Relaxed structures from a DFT study of GaP (F-43m)

They can include metastable forms, forms that only their symmetry keeps from distorting, and reference structures, such as a clean host or a free molecule. Many lattices were held, and may come from another functional.

The perfect crystal (GaP), relaxed in PBEsol with the lattice free:
{"group": "F-43m", "cell": {"a": 5.474}, "sites": [["Ga", "4a", 0, 0, 0], ["P", "4d", 0.25, 0.25, 0.75]]}
